Relaxed structures: Ga4N2PAs

The amount of Cd in Ga4N2PAs was varied, by putting it in place of one Ga atom (next to 4 N) in cells of 32 and 8 atoms. In each cell the atoms and the lattice relaxed.

Cd substituting for Ga (next to 4 N) in Ga4N2PAs (P3m1), 6.25% Cd, relaxed in PBE (Quantum ESPRESSO):
{"group": "P3m1", "cell": {"a": 7.191, "c": 12.027}, "sites": [["As", "1c", "2/3", "1/3", 0.5888], ["As", "3d", 0.1668, 0.3336, 0.5809], ["Cd", "1a", 0, 0, 0.0084], ["Ga", "1a", 0, 0, 0.4828], ["Ga", "1c", "2/3", "1/3", 0.2065], ["Ga", "1c", "2/3", "1/3", 0.8018], ["Ga", "3d", 0.0142, 0.5071, 0.0023], ["Ga", "3d", 0.1641, 0.3282, 0.7916], ["Ga", "3d", 0.1707, 0.3414, 0.2122], ["Ga", "3d", 0.5024, 0.0048, 0.4874], ["N", "1a", 0, 0, 0.8195], ["N", "1c", "2/3", "1/3", 0.0433], ["N", "3d", 0.0007, 0.5003, 0.8365], ["N", "3d", 0.1821, 0.3642, 0.0508], ["P", "1a", 0, 0, 0.2876], ["P", "3d", 0.5024, 0.0048, 0.2948]]}

Cd substituting for Ga (next to 4 N) in Ga4N2PAs (P3m1), 25% Cd, relaxed in PBE (Quantum ESPRESSO):
8
Lattice="1.8006 -3.1187 0 -3.6011 0 0 0 0 -12.6591" pbc="T T T"
N 0 -2.079 -10.354
Ga 0 0 -9.981
As 0 0 -7.344
Ga 0 -2.079 -6.106
P 0 -2.079 -3.783
Ga 0 0 -2.71
N 0 0 -0.847
Cd 0 -2.079 -0.042
